Relaxed structures: RuPt4NiSi4

A uniaxial stress strained RuPt4NiSi4 along [100]. Positive strain is tensile. Indices refer to the conventional cell of the ordered crystal (Amm2). The atoms and the rest of the lattice relaxed, so that the only stress is the imposed one.

RuPt4NiSi4 (Amm2), relaxed in PBEsol:
{"group": "Amm2", "cell": {"a": 7.348, "b": 3.145, "c": 12.188}, "sites": [["Ni", "2a", 0, 0, 0.0374], ["Pt", "4c", 0.1861, 0, 0.8432], ["Pt", "4c", 0.3055, 0, 0.1561], ["Ru", "2b", 0.5, 0, 0.9624], ["Si", "2a", 0, 0, 0.2337], ["Si", "2b", 0.5, 0, 0.7675], ["Si", "4c", 0.2455, 0, 0.5002]]}

RuPt4NiSi4 (Amm2), relaxed in r2SCAN+SOC:
{"group": "Amm2", "cell": {"a": 7.335, "b": 3.196, "c": 12.161}, "sites": [["Ni", "2a", 0, 0, 0.0364], ["Pt", "4c", 0.1863, 0, 0.8431], ["Pt", "4c", 0.3048, 0, 0.1562], ["Ru", "2b", 0.5, 0, 0.9625], ["Si", "2a", 0, 0, 0.2357], ["Si", "2b", 0.5, 0, 0.7659], ["Si", "4c", 0.2461, 0, 0.5004]]}

RuPt4NiSi4 (Amm2), -0.5% uniaxial strain along [100], relaxed in r2SCAN:
{"group": "Amm2", "cell": {"a": 7.309, "b": 3.197, "c": 12.203}, "sites": [["Ni", "2a", 0, 0, 0.0364], ["Pt", "4c", 0.1865, 0, 0.8431], ["Pt", "4c", 0.3051, 0, 0.1559], ["Ru", "2b", 0.5, 0, 0.9628], ["Si", "2a", 0, 0, 0.2357], ["Si", "2b", 0.5, 0, 0.7662], ["Si", "4c", 0.2456, 0, 0.5004]]}

RuPt4NiSi4 (Amm2), -0.5% uniaxial strain along [100], relaxed in PBEsol:
{"group": "Amm2", "cell": {"a": 7.31, "b": 3.158, "c": 12.195}, "sites": [["Ni", "2a", 0, 0, 0.0372], ["Pt", "4c", 0.1864, 0, 0.8431], ["Pt", "4c", 0.3058, 0, 0.156], ["Ru", "2b", 0.5, 0, 0.9628], ["Si", "2a", 0, 0, 0.234], ["Si", "2b", 0.5, 0, 0.7674], ["Si", "4c", 0.2448, 0, 0.5002]]}

RuPt4NiSi4 (Amm2), +0.5% uniaxial strain along [100], relaxed in r2SCAN:
{"group": "Amm2", "cell": {"a": 7.382, "b": 3.175, "c": 12.182}, "sites": [["Ni", "2a", 0, 0, 0.0369], ["Pt", "4c", 0.186, 0, 0.8433], ["Pt", "4c", 0.3045, 0, 0.1561], ["Ru", "2b", 0.5, 0, 0.9618], ["Si", "2a", 0, 0, 0.2352], ["Si", "2b", 0.5, 0, 0.7662], ["Si", "4c", 0.2469, 0, 0.5005]]}

RuPt4NiSi4 (Amm2), +0.5% uniaxial strain along [100], relaxed in PBEsol:
{"group": "Amm2", "cell": {"a": 7.383, "b": 3.133, "c": 12.183}, "sites": [["Ni", "2a", 0, 0, 0.0375], ["Pt", "4c", 0.1859, 0, 0.8433], ["Pt", "4c", 0.3052, 0, 0.1563], ["Ru", "2b", 0.5, 0, 0.962], ["Si", "2a", 0, 0, 0.2334], ["Si", "2b", 0.5, 0, 0.7675], ["Si", "4c", 0.2462, 0, 0.5003]]}

RuPt4NiSi4 (Amm2), +1% uniaxial strain along [100], relaxed in r2SCAN:
{"group": "Amm2", "cell": {"a": 7.419, "b": 3.162, "c": 12.178}, "sites": [["Ni", "2a", 0, 0, 0.037], ["Pt", "4c", 0.1857, 0, 0.8435], ["Pt", "4c", 0.3041, 0, 0.1563], ["Ru", "2b", 0.5, 0, 0.9613], ["Si", "2a", 0, 0, 0.2349], ["Si", "2b", 0.5, 0, 0.7661], ["Si", "4c", 0.2477, 0, 0.5006]]}

RuPt4NiSi4 (Amm2), +1% uniaxial strain along [100], relaxed in PBEsol:
{"group": "Amm2", "cell": {"a": 7.42, "b": 3.119, "c": 12.18}, "sites": [["Ni", "2a", 0, 0, 0.0375], ["Pt", "4c", 0.1857, 0, 0.8434], ["Pt", "4c", 0.3047, 0, 0.1565], ["Ru", "2b", 0.5, 0, 0.9615], ["Si", "2a", 0, 0, 0.2331], ["Si", "2b", 0.5, 0, 0.7674], ["Si", "4c", 0.2469, 0, 0.5003]]}

RuPt4NiSi4 (Amm2), +1% uniaxial strain along [100], relaxed in r2SCAN+SOC:
{"group": "Amm2", "cell": {"a": 7.408, "b": 3.172, "c": 12.146}, "sites": [["Ni", "2a", 0, 0, 0.0367], ["Pt", "4c", 0.1858, 0, 0.8434], ["Pt", "4c", 0.304, 0, 0.1565], ["Ru", "2b", 0.5, 0, 0.9615], ["Si", "2a", 0, 0, 0.2351], ["Si", "2b", 0.5, 0, 0.7659], ["Si", "4c", 0.2475, 0, 0.5005]]}

RuPt4NiSi4 (Amm2), +1% uniaxial strain along [100], other dimensions held, relaxed in r2SCAN:
{"group": "Amm2", "cell": {"a": 7.419, "b": 3.186, "c": 12.195}, "sites": [["Ni", "2a", 0, 0, 0.0368], ["Pt", "4c", 0.1857, 0, 0.8435], ["Pt", "4c", 0.3041, 0, 0.1562], ["Ru", "2b", 0.5, 0, 0.9614], ["Si", "2a", 0, 0, 0.2355], ["Si", "2b", 0.5, 0, 0.7658], ["Si", "4c", 0.248, 0, 0.5006]]}

RuPt4NiSi4 (Amm2), +1% uniaxial strain along [100], other dimensions held, relaxed in PBEsol:
{"group": "Amm2", "cell": {"a": 7.42, "b": 3.147, "c": 12.184}, "sites": [["Ni", "2a", 0, 0, 0.0374], ["Pt", "4c", 0.1857, 0, 0.8434], ["Pt", "4c", 0.3048, 0, 0.1564], ["Ru", "2b", 0.5, 0, 0.9616], ["Si", "2a", 0, 0, 0.2338], ["Si", "2b", 0.5, 0, 0.767], ["Si", "4c", 0.2473, 0, 0.5003]]}
